SrSnHgO2I2 (Cm)

SrSnHgO2I2 was built from Pb2HgO2Cl2 (C2/m) by replacing 50% of the Pb by Sn in an ordered pattern, then replacing Pb by Sr, then replacing Cl by I.

How was it computed?
The geometry is from r2SCAN (our DFT code, 500 eV cutoff) under symmetry constraints. Single-point runs followed with the hybrid HSE06 (our DFT code). Values from PBEsol (our DFT code) follow a separate relaxation.

Computing times, on virtual CPUs of a shared AMD EPYC server
Method | k-points | One run
r2SCAN (our DFT code) | 7×7×4 | 2 min on 1 CPU
PBEsol (our DFT code) | 7×7×4 | 80 s on 1 CPU
r2SCAN (our DFT code, second run) | 7×7×4 | 89 s on 2 CPUs
mTASK (VASP) | 7×7×4 | not given
HSE12s (our DFT code) | 4×4×2 | 71 s on 1 CPU
HSE06 (our DFT code) | 4×4×2 | 67 s on 1 CPU
One run is the wall time to compute the 7-atom cell from scratch, at fixed geometry with those k-points, plus any analysis of its bands, orbitals and charges, which differs between methods.

Spin-orbit coupling is left out of the properties listed below, though the crystal holds Hg and I. The formation energy's elemental references include the I2 molecule.

Where are the atoms?
The crystal is monoclinic (Cm). Its primitive cell in POSCAR format:
SrSnHgO2I2
1.0
6.0748 -2.0599 -0.1919
6.0748 2.0599 -0.1919
-4.5196 0 7.3891
O I Hg Sn Sr
2 2 1 1 1
Direct
0.1873 0.1873 0.0535
0.8091 0.8091 0.9424
0.4226 0.4226 0.6321
0.5716 0.5716 0.3305
0.995 0.995 0.9891
0.2023 0.2023 0.8182
0.8121 0.8121 0.2341

What does the calculation predict?
Property | r2SCAN | HSE06 | PBEsol
Band gap (eV) | 2.23 | 2.81 | 1.90
Formation energy (eV/atom) | −1.457 | n/a | −1.392
Volume per atom (Å³) | 25.91 | n/a | 24.66
Bulk modulus (GPa) | n/a | n/a | 36
Harmonic-mean hole mass (m_e) | 0.91 | n/a | 0.88
Long-wavelength refractive index | 2.31 | n/a | 2.51

In r2SCAN the gap is indirect; the valence edge is mainly I p, Sn s and O p.

What is known of its stability?
At 0 K, r2SCAN finds it unstable, with imaginary vibration at the zone centre (down to 44i cm⁻¹), though PBEsol finds no imaginary vibration at the zone centre.